HfRhIrSn (F-43m)

This crystal was built from HfRhNiSn (F-43m) by replacing Ni by Ir.

How was it computed?
Our DFT code relaxed the cell in PBEsol, with our DFT code's soft PAW datasets, plane waves to 420 eV, Gaussian smearing of 0.1 eV. A copy was also relaxed with the hybrid HSE06 (our DFT code).

Computing times, on virtual CPUs of a shared AMD EPYC server
Method | k-points | One run
PBEsol (our DFT code) | 10×10×10 | 26 s on 1 CPU
r2SCAN (our DFT code) | 10×10×10 | 19 s on 1 CPU
r2SCAN-L (VASP) | 10×10×10 | not given
HSE06 (our DFT code) | 8×8×8 | 36 s on 4 CPUs
HISS (our DFT code) | 8×8×8 | 35 s on 4 CPUs
RPA@r2SCAN (VASP) | n/a | not given
PBEsol+DMFT (w2dynamics) | 16×16×16 | not given
One run is the wall time to compute the 4-atom cell from scratch, at fixed geometry with those k-points, plus any analysis of its bands, orbitals and charges, which differs between methods. The RPA's time for a cell covers about twenty starts of its program, on the primitive cell and several k-meshes, which count as one run. DMFT's k-points and times are for primitive cells, which can have fewer atoms, and one run covers its bands and all the iterations of its loop.

A machine-learned potential finds that this structure, once disturbed, distorts and gains at least 65 meV per atom. The plasma energy is the unscreened one, from the bands' slopes on the Fermi surface, which was sampled on a fine grid of its own, and not on the k-mesh. It is not the plasmon's energy, which is shifted by transitions between bands. Among metals that have been measured, Drude fits to optical data mostly come within 10% of such values for simple and noble metals. They are up to about 40% lower for transition metals and their compounds, and lower still for strongly correlated ones. Spin-orbit coupling can matter with Hf and Ir: in tests on metals with 5d elements, it lowered the plasma energy by 5% typically and 17% at most. The product ρλ of resistivity and mean free path follows from the Fermi surface alone, which was sampled on a fine grid of its own, and not on the k-mesh. It assumes one mean free path λ for all electrons, and gives neither ρ nor λ by itself. The smaller it is, the less resistivity a thin film's or wire's surfaces add. As a guide to real films it is rough: among metals that have been measured, fits to resistivity against thickness match it for some, and are larger for most, at times tenfold. Spin-orbit coupling can matter with Hf and Ir: in tests on W and Pt, it raised ρλ by 10 to 25%. HSE06 tends to make a metal's bands too wide and its moments too large, so a GGA is often nearer to measurement.

Where are the atoms?
The crystal is cubic (F-43m). Its primitive cell in extended XYZ format, in Å:
4
Lattice="0 3.2244 3.2244 3.2244 0 3.2244 3.2244 3.2244 0" pbc="T T T"
Ir 4.837 4.837 4.837
Rh 1.612 1.612 1.612
Sn 3.224 3.224 3.224
Hf 0 0 0

What does the calculation predict?
Property | PBEsol | HSE06
Formation energy (eV/atom) | −0.664 | −0.831
Volume per atom (Å³) | 16.76 | 16.90
Drude plasma energy (mean over directions), in eV | 4.05 | n/a
Resistivity times mean free path, ρλ (mean over directions), in 10⁻¹⁶ Ω m² | 11.9 | n/a

It has no band gap in PBEsol, and the states at the Fermi level are mainly Rh d and Ir d. It has none in HSE06 or HISS either. Dynamical mean-field theory (PBEsol+DMFT in w2dynamics; U = 4.5 eV and J = 0.67 eV on Rh d) describes the paramagnet at 600 K. Such results depend on U and J. The paramagnet is a Fermi liquid. It has a mass enhancement of 1.1 and no large unscreened d moment.

What is known of its stability?
At 0 K, PBEsol finds it unstable against strain, though LDA in the program VASP finds no imaginary vibration at the zone centre. The RPA's numerical error is about 5 meV per atom in a crystal with a clear gap and 15 in one without, or at times three times that, so it doesn't resolve smaller differences. In RPA@r2SCAN (VASP), at the PBEsol geometry and so with some strain energy, this crystal's formation energy from the elements is −0.733 eV/atom.